Relaxed structures: KNi2Se2

Films of KNi2Se2 with (100) faces were cut to different thicknesses. Each has the bulk's composition, and bare surfaces. The in-plane lattice was held at the bulk's, and all atoms relaxed.

The (100) surface of KNi2Se2 (I4/mmm), 3.9 Å film, relaxed in r2SCAN:
10
Lattice="13.0058 0 0 0 3.9155 0 0 0 14.9362" pbc="T T F"
Se 2.573 1.958 5.966
Se 10.432 1.958 5.966
Ni 3.3 0 6.767
Ni 9.706 0 6.767
K 0 0 7.152
K 6.503 1.958 7.784
Ni 3.203 1.958 8.17
Ni 9.803 1.958 8.17
Se 3.929 0 8.97
Se 9.076 0 8.97

The (100) surface of KNi2Se2 (I4/mmm), 5.8 Å film, relaxed in r2SCAN:
15
Lattice="13.0058 0 0 0 3.9155 0 0 0 16.8725" pbc="T T F"
Se 2.362 1.958 6.231
Se 10.643 1.958 6.231
K 6.503 1.958 6.264
Ni 3.072 0 7
Ni 9.934 0 7
K 0 0 8.436
Se 4.848 0 8.436
Se 8.157 0 8.436
Ni 3.544 1.958 8.436
Ni 9.462 1.958 8.436
Ni 3.072 0 9.872
Ni 9.934 0 9.872
Se 2.362 1.958 10.641
K 6.503 1.958 10.609
Se 10.643 1.958 10.641

The (100) surface of KNi2Se2 (I4/mmm), 7.7 Å film, relaxed in r2SCAN:
20
Lattice="13.0058 0 0 0 3.9155 0 0 0 18.8087" pbc="T T F"
Se 2.99 1.958 6.214
Se 10.015 1.958 6.214
K 6.503 1.958 6.527
Ni 3.412 0 7.222
Ni 9.594 0 7.222
K 0 0 7.297
Ni 3.677 1.958 8.735
Ni 9.329 1.958 8.735
Se 4.926 0 8.917
Se 8.08 0 8.917
Se 1.577 1.958 9.891
Se 11.428 1.958 9.891
Ni 2.826 0 10.073
Ni 10.18 0 10.073
K 6.503 1.958 11.512
Ni 3.091 1.958 11.587
Ni 9.915 1.958 11.587
K 0 0 12.282
Se 3.512 0 12.594
Se 9.493 0 12.594
